NbZr2TiO8 (P-4m2)

This crystal was derived from HfZr2TiO8 (P-4m2; itself made from HfO2 by substitution) by replacing Hf by Nb.

Method
The geometry is from PBE (VASP, 520 eV cutoff) under symmetry constraints. Values from the machine-learned potential MACE-MPA-0 follow a separate relaxation.

Computing times, on virtual CPUs of a shared server
Method | k-points | Work | Runs | Total CPU time
PBE (VASP) | 9×9×3 | 5 cells of 12 atoms, relaxed | 36 | 2.1 h
r2SCAN (VASP) | 9×9×3 | 5 cells of 12 atoms, fixed geometry | 20 | 72 min
MACE-MPA-0 | n/a | 5 cells of 12 atoms, relaxed, some with phonons | 80 | 0.7 min
This crystal was computed as one of a series. A total includes any relaxation, mostly from another method's geometry, and further runs for band edges, spin states, other properties or references, whose cells and meshes can differ.

A machine-learned potential finds that this structure, once disturbed, distorts and gains at least 22 meV per atom. The density of states is a broadened average over interpolated bands, and can be 20% or more from the value at the Fermi level itself. The orbitals' densities at the program's own Fermi level add up to more than the PBE density of states. Two such values in three are over 10% too low, and some by half. PBE often misses the gap of magnetic compounds like this one. Bulk NbZr2TiO8 was computed with parallel spins. At its relaxed geometry under PBE, one antiparallel start ends about 20 meV per magnetic atom higher, and no other order was tried.

Properties
Method | Formation energy (eV/atom) | Spin moment per atom (μB) | Volume per atom (Å³) | Density of states within 0.4 eV of E_F (states/eV per atom)
PBE | −3.013 | 0.03 | 11.00 | 0.30
MACE-MPA-0 | −3.109 | n/a | 11.18 | n/a

It has no band gap in PBE, and the states at the Fermi level are mainly Nb d and Ti d.

Stability
At 0 K, MACE-MPA-0 finds it unstable, with imaginary vibration at the zone centre (down to 136i cm⁻¹).

Structure
The crystal is tetragonal (P-4m2). Its primitive cell in JSON:
{"lattice_angstrom": [[3.5572, 0.0, 0.0], [0.0, 3.5572, 0.0], [0.0, 0.0, 10.435]], "species": ["O", "O", "O", "O", "O", "O", "O", "O", "Ti", "Zr", "Zr", "Nb"], "fractional": [[0.0, 0.5, 0.0896], [0.5, 0.0, 0.1529], [0.5, 0.0, 0.9104], [0.0, 0.5, 0.8471], [0.0, 0.5, 0.5891], [0.5, 0.0, 0.6516], [0.5, 0.0, 0.4109], [0.0, 0.5, 0.3484], [0.5, 0.5, 0.0], [0.0, 0.0, 0.7572], [0.0, 0.0, 0.2428], [0.5, 0.5, 0.5]]}